Relaxed structures: PtAl

In PtAl, one Al atom in 16 was replaced by Si or Ge. All runs used one cell of 32 atoms, in which the atoms and the lattice relaxed.

Si substituting for Al in PtAl (P213), 1 in 16, relaxed in r2SCAN:
{"group": "R3", "cell": {"a": 13.793, "c": 8.436}, "sites": [["Al", "9b", 0.0522, 0.3533, 0.1984], ["Al", "9b", 0.0524, 0.8529, 0.1969], ["Al", "9b", 0.1349, 0.1141, 0.8653], ["Al", "9b", 0.1441, 0.6978, 0.1993], ["Al", "9b", 0.1664, 0.334, 0.7393], ["Pt", "3a", 0, 0, 0.096], ["Pt", "9b", 0.0204, 0.6346, 0.6344], ["Pt", "9b", 0.0206, 0.1334, 0.632], ["Pt", "9b", 0.0323, 0.2197, 0.9674], ["Pt", "9b", 0.1665, 0.3336, 0.4283], ["Pt", "9b", 0.1906, 0.4729, 0.971], ["Si", "3a", 0, 0, 0.407]]}

Si substituting for Al in PtAl (P213), 1 in 16, relaxed in PBEsol:
{"group": "R3", "cell": {"a": 13.766, "c": 8.416}, "sites": [["Al", "9b", 0.0522, 0.3533, 0.1985], ["Al", "9b", 0.0524, 0.8529, 0.1972], ["Al", "9b", 0.1349, 0.1142, 0.8652], ["Al", "9b", 0.1442, 0.6977, 0.1991], ["Al", "9b", 0.1664, 0.334, 0.7393], ["Pt", "3a", 0, 0, 0.0969], ["Pt", "9b", 0.02, 0.6344, 0.6342], ["Pt", "9b", 0.0201, 0.1332, 0.6316], ["Pt", "9b", 0.0325, 0.2194, 0.9673], ["Pt", "9b", 0.1665, 0.3337, 0.429], ["Pt", "9b", 0.19, 0.4725, 0.9708], ["Si", "3a", 0, 0, 0.4068]]}

Si substituting for Al in PtAl (P213), 1 in 16, relaxed in HSE06:
{"group": "R3", "cell": {"a": 13.776, "c": 8.417}, "sites": [["Al", "9b", 0.0523, 0.3535, 0.1984], ["Al", "9b", 0.0524, 0.853, 0.1971], ["Al", "9b", 0.135, 0.1141, 0.8654], ["Al", "9b", 0.1441, 0.6976, 0.1989], ["Al", "9b", 0.1664, 0.334, 0.7396], ["Pt", "3a", 0, 0, 0.0989], ["Pt", "9b", 0.0191, 0.1326, 0.631], ["Pt", "9b", 0.0191, 0.634, 0.6337], ["Pt", "9b", 0.033, 0.2189, 0.9667], ["Pt", "9b", 0.1666, 0.3338, 0.4303], ["Pt", "9b", 0.1889, 0.4719, 0.9702], ["Si", "3a", 0, 0, 0.4072]]}

Ge substituting for Al in PtAl (P213), 1 in 16, relaxed in r2SCAN:
{"group": "R3", "cell": {"a": 13.81, "c": 8.465}, "sites": [["Al", "9b", 0.0522, 0.3536, 0.1983], ["Al", "9b", 0.0526, 0.8531, 0.1958], ["Al", "9b", 0.1357, 0.1148, 0.8655], ["Al", "9b", 0.1445, 0.6985, 0.1998], ["Al", "9b", 0.1669, 0.3339, 0.7389], ["Ge", "3a", 0, 0, 0.4071], ["Pt", "3a", 0, 0, 0.0931], ["Pt", "9b", 0.001, 0.5004, 0.0947], ["Pt", "9b", 0.0201, 0.6344, 0.6342], ["Pt", "9b", 0.0209, 0.1356, 0.6362], ["Pt", "9b", 0.0316, 0.219, 0.9677], ["Pt", "9b", 0.1875, 0.4686, 0.9688]]}

Ge substituting for Al in PtAl (P213), 1 in 16, relaxed in PBEsol:
{"group": "R3", "cell": {"a": 13.781, "c": 8.446}, "sites": [["Al", "9b", 0.0521, 0.3536, 0.1983], ["Al", "9b", 0.0525, 0.8531, 0.1961], ["Al", "9b", 0.1357, 0.1148, 0.8654], ["Al", "9b", 0.1447, 0.6985, 0.1996], ["Al", "9b", 0.1669, 0.8331, 0.7389], ["Ge", "3a", 0, 0, 0.4068], ["Pt", "3a", 0, 0, 0.0939], ["Pt", "9b", 0.001, 0.5003, 0.0954], ["Pt", "9b", 0.0197, 0.6342, 0.634], ["Pt", "9b", 0.0204, 0.1353, 0.6358], ["Pt", "9b", 0.0318, 0.2187, 0.9676], ["Pt", "9b", 0.1869, 0.4682, 0.9685]]}

Ge substituting for Al in PtAl (P213), 1 in 16, relaxed in r2SCAN+SOC:
{"group": "R3", "cell": {"a": 13.798, "c": 8.458}, "sites": [["Al", "9b", 0.0521, 0.3535, 0.1983], ["Al", "9b", 0.0526, 0.853, 0.1958], ["Al", "9b", 0.1357, 0.1148, 0.8655], ["Al", "9b", 0.1446, 0.6986, 0.1999], ["Al", "9b", 0.1669, 0.3339, 0.7388], ["Ge", "3a", 0, 0, 0.4069], ["Pt", "3a", 0, 0, 0.0933], ["Pt", "9b", 0.001, 0.5004, 0.095], ["Pt", "9b", 0.0199, 0.6343, 0.6341], ["Pt", "9b", 0.0207, 0.1355, 0.636], ["Pt", "9b", 0.0317, 0.2189, 0.9676], ["Pt", "9b", 0.1874, 0.4686, 0.9688]]}

Ge substituting for Al in PtAl (P213), 1 in 16, relaxed in HSE06:
{"group": "R3", "cell": {"a": 13.793, "c": 8.445}, "sites": [["Al", "9b", 0.0522, 0.3538, 0.1983], ["Al", "9b", 0.0527, 0.8532, 0.196], ["Al", "9b", 0.1357, 0.1147, 0.8656], ["Al", "9b", 0.1444, 0.6983, 0.1994], ["Al", "9b", 0.1669, 0.3338, 0.7392], ["Ge", "3a", 0, 0, 0.4072], ["Pt", "3a", 0, 0, 0.0959], ["Pt", "9b", 0.0008, 0.5003, 0.0968], ["Pt", "9b", 0.0187, 0.6338, 0.6335], ["Pt", "9b", 0.0192, 0.1346, 0.6351], ["Pt", "9b", 0.0323, 0.2182, 0.967], ["Pt", "9b", 0.1859, 0.4679, 0.9681]]}
